Relaxed structures: ZrSnS3Se

In ZrSnS3Se, one S atom in 12 (site 2 of 3) was replaced by P or Cl. All runs used one cell of 24 atoms, in which the atoms and the lattice relaxed.

ZrSnS3Se (P3m1), relaxed in LDA (CP2K):
{"group": "P3m1", "cell": {"a": 3.648, "c": 11.476}, "sites": [["S", "1a", 0, 0, 0.128], ["S", "1c", "2/3", "1/3", 0.3641], ["S", "1c", "2/3", "1/3", 0.8802], ["Se", "1a", 0, 0, 0.6315], ["Sn", "1b", "1/3", "2/3", 0.4918], ["Zr", "1b", "1/3", "2/3", 0.0044]]}

P substituting for S (site 2 of 3) in ZrSnS3Se (P3m1), 1 in 12, spin-polarized, relaxed in r2SCAN+D3(BJ) (VASP):
{"group": "P3m1", "cell": {"a": 7.382, "c": 12.047}, "sites": [["P", "1a", 0, 0, 0.3644], ["S", "1a", 0, 0, 0.8843], ["S", "1c", "2/3", "1/3", 0.1225], ["S", "3d", 0.0001, 0.5001, 0.8847], ["S", "3d", 0.0014, 0.5007, 0.3711], ["S", "3d", 0.1664, 0.3328, 0.1224], ["Se", "1c", "2/3", "1/3", 0.6229], ["Se", "3d", 0.1704, 0.3408, 0.6315], ["Sn", "1b", "1/3", "2/3", 0.4909], ["Sn", "3d", 0.3263, 0.1631, 0.4903], ["Zr", "1b", "1/3", "2/3", 0.0043], ["Zr", "3d", 0.3335, 0.1667, 0.0036]]}

P substituting for S (site 2 of 3) in ZrSnS3Se (P3m1), 1 in 12, spin-polarized, relaxed in PBE+D3(BJ) (VASP):
{"group": "P3m1", "cell": {"a": 7.342, "c": 11.787}, "sites": [["P", "1a", 0, 0, 0.3583], ["S", "1a", 0, 0, 0.8809], ["S", "1c", "2/3", "1/3", 0.1266], ["S", "3d", 0.0007, 0.5003, 0.3653], ["S", "3d", 0.0012, 0.5006, 0.8819], ["S", "3d", 0.1658, 0.3315, 0.1272], ["Se", "1c", "2/3", "1/3", 0.6274], ["Se", "3d", 0.1706, 0.3412, 0.6366], ["Sn", "1b", "1/3", "2/3", 0.4891], ["Sn", "3d", 0.3254, 0.1627, 0.4888], ["Zr", "1b", "1/3", "2/3", 0.0065], ["Zr", "3d", 0.3336, 0.1668, 0.0039]]}

P substituting for S (site 2 of 3) in ZrSnS3Se (P3m1), 1 in 12, spin-polarized, relaxed in LDA (CP2K):
{"group": "P3m1", "cell": {"a": 7.263, "c": 11.578}, "sites": [["P", "1a", 0, 0, 0.3575], ["S", "1a", 0, 0, 0.8806], ["S", "1c", "2/3", "1/3", 0.1281], ["S", "3d", 0.0007, 0.5003, 0.3636], ["S", "3d", 0.0019, 0.5009, 0.8819], ["S", "3d", 0.1654, 0.3308, 0.129], ["Se", "1c", "2/3", "1/3", 0.6271], ["Se", "3d", 0.1709, 0.3417, 0.636], ["Sn", "1b", "1/3", "2/3", 0.4883], ["Sn", "3d", 0.3259, 0.163, 0.4885], ["Zr", "1b", "1/3", "2/3", 0.0081], ["Zr", "3d", 0.3337, 0.1668, 0.0044]]}

Cl substituting for S (site 2 of 3) in ZrSnS3Se (P3m1), 1 in 12, relaxed in r2SCAN+D3(BJ) (VASP):
{"group": "P3m1", "cell": {"a": 7.435, "c": 11.95}, "sites": [["Cl", "1a", 0, 0, 0.3628], ["S", "1a", 0, 0, 0.8832], ["S", "1c", "2/3", "1/3", 0.1211], ["S", "3d", 0.0002, 0.5001, 0.883], ["S", "3d", 0.1668, 0.3336, 0.1215], ["S", "3d", 0.5019, 0.0038, 0.3705], ["Se", "1c", "2/3", "1/3", 0.6379], ["Se", "3d", 0.1662, 0.3325, 0.625], ["Sn", "1b", "1/3", "2/3", 0.489], ["Sn", "3d", 0.3472, 0.1736, 0.4987], ["Zr", "1b", "1/3", "2/3", 0.0026], ["Zr", "3d", 0.3333, 0.1666, 0.0026]]}

Cl substituting for S (site 2 of 3) in ZrSnS3Se (P3m1), 1 in 12, relaxed in PBE+D3(BJ) (VASP):
{"group": "P3m1", "cell": {"a": 7.4, "c": 11.713}, "sites": [["Cl", "1a", 0, 0, 0.3593], ["S", "1a", 0, 0, 0.8793], ["S", "1c", "2/3", "1/3", 0.1241], ["S", "3d", 0.0001, 0.5, 0.8788], ["S", "3d", 0.167, 0.3341, 0.1244], ["S", "3d", 0.502, 0.0041, 0.366], ["Se", "1c", "2/3", "1/3", 0.6437], ["Se", "3d", 0.1663, 0.3327, 0.6305], ["Sn", "1b", "1/3", "2/3", 0.4889], ["Sn", "3d", 0.3473, 0.1736, 0.4991], ["Zr", "1b", "1/3", "2/3", 0.0017], ["Zr", "3d", 0.3332, 0.1666, 0.0022]]}

Cl substituting for S (site 2 of 3) in ZrSnS3Se (P3m1), 1 in 12, relaxed in LDA (CP2K):
{"group": "P3m1", "cell": {"a": 7.312, "c": 11.481}, "sites": [["Cl", "1a", 0, 0, 0.3563], ["S", "1a", 0, 0, 0.8794], ["S", "1c", "2/3", "1/3", 0.127], ["S", "3d", 0.1672, 0.3344, 0.1271], ["S", "3d", 0.5001, 0.0002, 0.8787], ["S", "3d", 0.502, 0.0039, 0.3637], ["Se", "1c", "2/3", "1/3", 0.6427], ["Se", "3d", 0.1661, 0.3323, 0.6297], ["Sn", "1b", "1/3", "2/3", 0.488], ["Sn", "3d", 0.3473, 0.1737, 0.4983], ["Zr", "1b", "1/3", "2/3", 0.0029], ["Zr", "3d", 0.3331, 0.1666, 0.0037]]}
